Relaxed structures: MgLa2InN

In MgLa2InN, every In atom was replaced by Ga, Y or Tl. Each began in the structure of MgLa2InN, and the atoms and the lattice relaxed within its symmetry.

MgLa2InN (P4/mmm), relaxed in PBEsol (our DFT code):
{"group": "P4/mmm", "cell": {"a": 5.086, "c": 4.484}, "sites": [["In", "1c", 0.5, 0.5, 0], ["La", "2e", 0, 0.5, 0.5], ["Mg", "1a", 0, 0, 0], ["N", "1b", 0, 0, 0.5]]}

MgLa2InN (P4/mmm), relaxed in r2SCAN-L (VASP):
{"group": "P4/mmm", "cell": {"a": 5.171, "c": 4.464}, "sites": [["In", "1c", 0.5, 0.5, 0], ["La", "2e", 0, 0.5, 0.5], ["Mg", "1a", 0, 0, 0], ["N", "1b", 0, 0, 0.5]]}

MgLa2InN (P4/mmm), relaxed in AM05 (SIESTA):
{"group": "P4/mmm", "cell": {"a": 5.114, "c": 4.5}, "sites": [["In", "1c", 0.5, 0.5, 0], ["La", "2e", 0, 0.5, 0.5], ["Mg", "1a", 0, 0, 0], ["N", "1b", 0, 0, 0.5]]}

MgLa2GaN (P4/mmm), relaxed in r2SCAN-L (VASP):
{"group": "P4/mmm", "cell": {"a": 5.132, "c": 4.286}, "sites": [["Ga", "1c", 0.5, 0.5, 0], ["La", "2e", 0, 0.5, 0.5], ["Mg", "1a", 0, 0, 0], ["N", "1b", 0, 0, 0.5]]}

MgLa2GaN (P4/mmm), relaxed in HSE06 (our DFT code):
{"group": "P4/mmm", "cell": {"a": 5.13, "c": 4.311}, "sites": [["Ga", "1c", 0.5, 0.5, 0], ["La", "2e", 0, 0.5, 0.5], ["Mg", "1a", 0, 0, 0], ["N", "1b", 0, 0, 0.5]]}

MgLa2GaN (P4/mmm), relaxed in AM05 (SIESTA):
{"group": "P4/mmm", "cell": {"a": 5.081, "c": 4.333}, "sites": [["Ga", "1c", 0.5, 0.5, 0], ["La", "2e", 0, 0.5, 0.5], ["Mg", "1a", 0, 0, 0], ["N", "1b", 0, 0, 0.5]]}

MgLa2YN (P4/mmm), unstable to distortion according to a learned potential, relaxed in r2SCAN-L (VASP):
{"group": "P4/mmm", "cell": {"a": 5.207, "c": 4.65}, "sites": [["La", "2e", 0, 0.5, 0.5], ["Mg", "1a", 0, 0, 0], ["N", "1b", 0, 0, 0.5], ["Y", "1c", 0.5, 0.5, 0]]}

MgLa2YN (P4/mmm), unstable to distortion according to a learned potential, relaxed in r2SCAN (VASP):
{"group": "P4/mmm", "cell": {"a": 5.215, "c": 4.65}, "sites": [["La", "2e", 0, 0.5, 0.5], ["Mg", "1a", 0, 0, 0], ["N", "1b", 0, 0, 0.5], ["Y", "1c", 0.5, 0.5, 0]]}

MgLa2YN (P4/mmm), unstable to distortion according to a learned potential, relaxed in HSE06 (our DFT code):
{"group": "P4/mmm", "cell": {"a": 5.179, "c": 4.785}, "sites": [["La", "2e", 0, 0.5, 0.5], ["Mg", "1a", 0, 0, 0], ["N", "1b", 0, 0, 0.5], ["Y", "1c", 0.5, 0.5, 0]]}

MgLa2YN (P4/mmm), unstable to distortion according to a learned potential, relaxed in AM05 (SIESTA):
{"group": "P4/mmm", "cell": {"a": 5.17, "c": 4.605}, "sites": [["La", "2e", 0, 0.5, 0.5], ["Mg", "1a", 0, 0, 0], ["N", "1b", 0, 0, 0.5], ["Y", "1c", 0.5, 0.5, 0]]}

MgLa2TlN (P4/mmm), relaxed in r2SCAN-L (VASP):
{"group": "P4/mmm", "cell": {"a": 5.171, "c": 4.463}, "sites": [["La", "2e", 0, 0.5, 0.5], ["Mg", "1a", 0, 0, 0], ["N", "1b", 0, 0, 0.5], ["Tl", "1c", 0.5, 0.5, 0]]}

MgLa2TlN (P4/mmm), relaxed in HSE06 (our DFT code):
{"group": "P4/mmm", "cell": {"a": 5.153, "c": 4.498}, "sites": [["La", "2e", 0, 0.5, 0.5], ["Mg", "1a", 0, 0, 0], ["N", "1b", 0, 0, 0.5], ["Tl", "1c", 0.5, 0.5, 0]]}

MgLa2TlN (P4/mmm), relaxed in AM05 (SIESTA):
{"group": "P4/mmm", "cell": {"a": 5.118, "c": 4.505}, "sites": [["La", "2e", 0, 0.5, 0.5], ["Mg", "1a", 0, 0, 0], ["N", "1b", 0, 0, 0.5], ["Tl", "1c", 0.5, 0.5, 0]]}

MgLa2YN (P4/mmm), held on the lattice of MgLa2InN, relaxed in PBEsol (our DFT code):
{"group": "P4/mmm", "cell": {"a": 5.086, "c": 4.484}, "sites": [["La", "2e", 0, 0.5, 0.5], ["Mg", "1a", 0, 0, 0], ["N", "1b", 0, 0, 0.5], ["Y", "1c", 0.5, 0.5, 0]]}

MgLa2YN (P4/mmm), held on the lattice of MgLa2InN, relaxed in r2SCAN-L (VASP):
{"group": "P4/mmm", "cell": {"a": 5.17, "c": 4.466}, "sites": [["La", "2e", 0, 0.5, 0.5], ["Mg", "1a", 0, 0, 0], ["N", "1b", 0, 0, 0.5], ["Y", "1c", 0.5, 0.5, 0]]}

MgLa2YN (P4/mmm), held on the lattice of MgLa2InN, relaxed in r2SCAN (VASP):
{"group": "P4/mmm", "cell": {"a": 5.162, "c": 4.495}, "sites": [["La", "2e", 0, 0.5, 0.5], ["Mg", "1a", 0, 0, 0], ["N", "1b", 0, 0, 0.5], ["Y", "1c", 0.5, 0.5, 0]]}

MgLa2YN (P4/mmm), held on the lattice of MgLa2InN, relaxed in HSE06 (our DFT code):
{"group": "P4/mmm", "cell": {"a": 5.156, "c": 4.5}, "sites": [["La", "2e", 0, 0.5, 0.5], ["Mg", "1a", 0, 0, 0], ["N", "1b", 0, 0, 0.5], ["Y", "1c", 0.5, 0.5, 0]]}

MgLa2YN (P4/mmm), held on the lattice of MgLa2InN, relaxed in AM05 (SIESTA):
{"group": "P4/mmm", "cell": {"a": 5.114, "c": 4.5}, "sites": [["La", "2e", 0, 0.5, 0.5], ["Mg", "1a", 0, 0, 0], ["N", "1b", 0, 0, 0.5], ["Y", "1c", 0.5, 0.5, 0]]}
